Relaxed structures: Pb4SnSe2Te3

In Pb4SnSe2Te3, every Sn atom was replaced by Ge or Cd. Each began in the structure of Pb4SnSe2Te3, and the atoms and the lattice relaxed within its symmetry.

Pb4SnSe2Te3 (R3m), relaxed in LDA (CP2K):
{"group": "R3m", "cell": {"a": 4.38, "c": 53.563}, "sites": [["Pb", "3a", 0, 0, 0.1952], ["Pb", "3a", 0, 0, 0.4048], ["Pb", "3a", 0, 0, 0.5992], ["Pb", "3a", 0, 0, 0.8], ["Se", "3a", 0, 0, 0.1017], ["Se", "3a", 0, 0, 0.4973], ["Sn", "3a", 0, 0, 0.0019], ["Te", "3a", 0, 0, 0.301], ["Te", "3a", 0, 0, 0.7019], ["Te", "3a", 0, 0, 0.897]]}

Pb4GeSe2Te3 (R3m), relaxed in r2SCAN (our DFT code):
{"group": "R3m", "cell": {"a": 4.433, "c": 54.589}, "sites": [["Ge", "3a", 0, 0, 0.002], ["Pb", "3a", 0, 0, 0.1966], ["Pb", "3a", 0, 0, 0.402], ["Pb", "3a", 0, 0, 0.6023], ["Pb", "3a", 0, 0, 0.7994], ["Se", "3a", 0, 0, 0.0996], ["Se", "3a", 0, 0, 0.4971], ["Te", "3a", 0, 0, 0.3046], ["Te", "3a", 0, 0, 0.6977], ["Te", "3a", 0, 0, 0.8987]]}

Pb4GeSe2Te3 (R3m), relaxed in LDA (CP2K):
{"group": "R3m", "cell": {"a": 4.319, "c": 53.419}, "sites": [["Ge", "3a", 0, 0, 0.9973], ["Pb", "3a", 0, 0, 0.1999], ["Pb", "3a", 0, 0, 0.3974], ["Pb", "3a", 0, 0, 0.5969], ["Pb", "3a", 0, 0, 0.803], ["Se", "3a", 0, 0, 0.5037], ["Se", "3a", 0, 0, 0.9008], ["Te", "3a", 0, 0, 0.1022], ["Te", "3a", 0, 0, 0.3024], ["Te", "3a", 0, 0, 0.6964]]}

Pb4CdSe2Te3 (R3m), relaxed in PBEsol (our DFT code):
{"group": "R3m", "cell": {"a": 4.401, "c": 53.649}, "sites": [["Cd", "3a", 0, 0, 0.0016], ["Pb", "3a", 0, 0, 0.196], ["Pb", "3a", 0, 0, 0.402], ["Pb", "3a", 0, 0, 0.6013], ["Pb", "3a", 0, 0, 0.7988], ["Se", "3a", 0, 0, 0.1005], ["Se", "3a", 0, 0, 0.4977], ["Te", "3a", 0, 0, 0.3047], ["Te", "3a", 0, 0, 0.6986], ["Te", "3a", 0, 0, 0.8988]]}

Pb4CdSe2Te3 (R3m), relaxed in r2SCAN (our DFT code):
{"group": "R3m", "cell": {"a": 4.457, "c": 54.469}, "sites": [["Cd", "3a", 0, 0, 0.0015], ["Pb", "3a", 0, 0, 0.196], ["Pb", "3a", 0, 0, 0.402], ["Pb", "3a", 0, 0, 0.6012], ["Pb", "3a", 0, 0, 0.7989], ["Se", "3a", 0, 0, 0.1005], ["Se", "3a", 0, 0, 0.4977], ["Te", "3a", 0, 0, 0.3045], ["Te", "3a", 0, 0, 0.6989], ["Te", "3a", 0, 0, 0.8988]]}

Pb4CdSe2Te3 (R3m), relaxed in LDA (CP2K):
{"group": "R3m", "cell": {"a": 4.35, "c": 52.873}, "sites": [["Cd", "3a", 0, 0, 0.9984], ["Pb", "3a", 0, 0, 0.2011], ["Pb", "3a", 0, 0, 0.3991], ["Pb", "3a", 0, 0, 0.5975], ["Pb", "3a", 0, 0, 0.8043], ["Se", "3a", 0, 0, 0.5024], ["Se", "3a", 0, 0, 0.8991], ["Te", "3a", 0, 0, 0.1016], ["Te", "3a", 0, 0, 0.3007], ["Te", "3a", 0, 0, 0.6959]]}

Pb4GeSe2Te3 (R3m), held on the lattice of Pb4SnSe2Te3, relaxed in PBEsol (our DFT code):
{"group": "R3m", "cell": {"a": 4.437, "c": 54.321}, "sites": [["Ge", "3a", 0, 0, 0.0019], ["Pb", "3a", 0, 0, 0.1964], ["Pb", "3a", 0, 0, 0.4018], ["Pb", "3a", 0, 0, 0.6022], ["Pb", "3a", 0, 0, 0.7992], ["Se", "3a", 0, 0, 0.0997], ["Se", "3a", 0, 0, 0.4973], ["Te", "3a", 0, 0, 0.3049], ["Te", "3a", 0, 0, 0.6976], ["Te", "3a", 0, 0, 0.8989]]}

Pb4GeSe2Te3 (R3m), held on the lattice of Pb4SnSe2Te3, relaxed in r2SCAN (our DFT code):
{"group": "R3m", "cell": {"a": 4.495, "c": 55.163}, "sites": [["Ge", "3a", 0, 0, 0.9966], ["Pb", "3a", 0, 0, 0.1991], ["Pb", "3a", 0, 0, 0.3961], ["Pb", "3a", 0, 0, 0.5965], ["Pb", "3a", 0, 0, 0.8017], ["Se", "3a", 0, 0, 0.5046], ["Se", "3a", 0, 0, 0.9022], ["Te", "3a", 0, 0, 0.1026], ["Te", "3a", 0, 0, 0.3037], ["Te", "3a", 0, 0, 0.6969]]}

Pb4GeSe2Te3 (R3m), held on the lattice of Pb4SnSe2Te3, relaxed in LDA (CP2K):
{"group": "R3m", "cell": {"a": 4.38, "c": 53.613}, "sites": [["Ge", "3a", 0, 0, 0.997], ["Pb", "3a", 0, 0, 0.1995], ["Pb", "3a", 0, 0, 0.3971], ["Pb", "3a", 0, 0, 0.5964], ["Pb", "3a", 0, 0, 0.8026], ["Se", "3a", 0, 0, 0.5041], ["Se", "3a", 0, 0, 0.9012], ["Te", "3a", 0, 0, 0.1026], ["Te", "3a", 0, 0, 0.3026], ["Te", "3a", 0, 0, 0.6969]]}
